Relaxed structures: NbW3S7Se

A uniaxial stress strained NbW3S7Se along [100]. Positive strain is tensile. Indices refer to the conventional cell of the ordered crystal (Cm). The atoms and the rest of the lattice relaxed, so that the only stress is the imposed one.

NbW3S7Se (Cm), -2% uniaxial strain along [100], relaxed in PBE+D3(BJ) (VASP):
{"group": "Cm", "cell": {"a": 24.289, "b": 3.21, "c": 5.56, "beta": 102.33}, "sites": [["Nb", "2a", 0.3742, 0, 0.044], ["S", "2a", 0.0617, 0, 0.7324], ["S", "2a", 0.1914, 0.5, 0.3534], ["S", "2a", 0.1926, 0, 0.8558], ["S", "2a", 0.3077, 0.5, 0.1497], ["S", "2a", 0.3089, 0, 0.6413], ["S", "2a", 0.4397, 0, 0.7638], ["S", "2a", 0.4407, 0.5, 0.2747], ["Se", "2a", 0.0548, 0.5, 0.226], ["W", "2a", 0.127, 0.5, 0.9575], ["W", "2a", 0.1271, 0, 0.4633], ["W", "2a", 0.3742, 0.5, 0.5382]]}

NbW3S7Se (Cm), -1% uniaxial strain along [100], relaxed in PBE+D3(BJ) (VASP):
{"group": "Cm", "cell": {"a": 24.537, "b": 3.209, "c": 5.559, "beta": 102.63}, "sites": [["Nb", "2a", 0.3742, 0, 0.0445], ["S", "2a", 0.0622, 0, 0.7306], ["S", "2a", 0.1909, 0.5, 0.3546], ["S", "2a", 0.1921, 0, 0.857], ["S", "2a", 0.3082, 0.5, 0.1484], ["S", "2a", 0.3094, 0, 0.6403], ["S", "2a", 0.4392, 0, 0.7655], ["S", "2a", 0.4403, 0.5, 0.2766], ["Se", "2a", 0.0553, 0.5, 0.2241], ["W", "2a", 0.127, 0.5, 0.9573], ["W", "2a", 0.1271, 0, 0.463], ["W", "2a", 0.3742, 0.5, 0.5383]]}

NbW3S7Se (Cm), +1% uniaxial strain along [100], relaxed in PBE+D3(BJ) (VASP):
{"group": "Cm", "cell": {"a": 24.945, "b": 3.207, "c": 5.557, "beta": 102.41}, "sites": [["Nb", "2a", 0.3742, 0, 0.7041], ["S", "2a", 0.0632, 0, 0.3985], ["S", "2a", 0.1899, 0.5, 0.0214], ["S", "2a", 0.1912, 0, 0.5214], ["S", "2a", 0.3091, 0.5, 0.4739], ["S", "2a", 0.3104, 0, 0.9841], ["S", "2a", 0.4381, 0, 0.108], ["S", "2a", 0.4394, 0.5, 0.5994], ["Se", "2a", 0.0563, 0.5, 0.8916], ["W", "2a", 0.127, 0.5, 0.2961], ["W", "2a", 0.1271, 0, 0.7906], ["W", "2a", 0.3742, 0.5, 0.211]]}

NbW3S7Se (Cm), +2% uniaxial strain along [100], relaxed in PBE+D3(BJ) (VASP):
{"group": "Cm", "cell": {"a": 25.094, "b": 3.206, "c": 5.557, "beta": 101.81}, "sites": [["Nb", "2a", 0.3742, 0, 0.705], ["S", "2a", 0.0637, 0, 0.4004], ["S", "2a", 0.1895, 0.5, 0.0174], ["S", "2a", 0.1907, 0, 0.5174], ["S", "2a", 0.3096, 0.5, 0.4779], ["S", "2a", 0.3108, 0, 0.988], ["S", "2a", 0.4376, 0, 0.106], ["S", "2a", 0.4389, 0.5, 0.5974], ["Se", "2a", 0.0568, 0.5, 0.8939], ["W", "2a", 0.127, 0.5, 0.295], ["W", "2a", 0.1271, 0, 0.7896], ["W", "2a", 0.3742, 0.5, 0.212]]}

NbW3S7Se (Cm), +2% uniaxial strain along [100], other dimensions held, relaxed in PBE+D3(BJ) (VASP):
{"group": "Cm", "cell": {"a": 25.189, "b": 3.208, "c": 5.564, "beta": 102.28}, "sites": [["Nb", "2a", 0.1258, 0.5, 0.2958], ["S", "2a", 0.0612, 0, 0.4011], ["S", "2a", 0.0625, 0.5, 0.8926], ["S", "2a", 0.189, 0.5, 0.0149], ["S", "2a", 0.1903, 0, 0.5252], ["S", "2a", 0.3095, 0.5, 0.4795], ["S", "2a", 0.3107, 0, 0.9796], ["S", "2a", 0.4362, 0.5, 0.601], ["Se", "2a", 0.4431, 0, 0.1078], ["W", "2a", 0.1258, 0, 0.7887], ["W", "2a", 0.3729, 0.5, 0.2096], ["W", "2a", 0.373, 0, 0.7042]]}
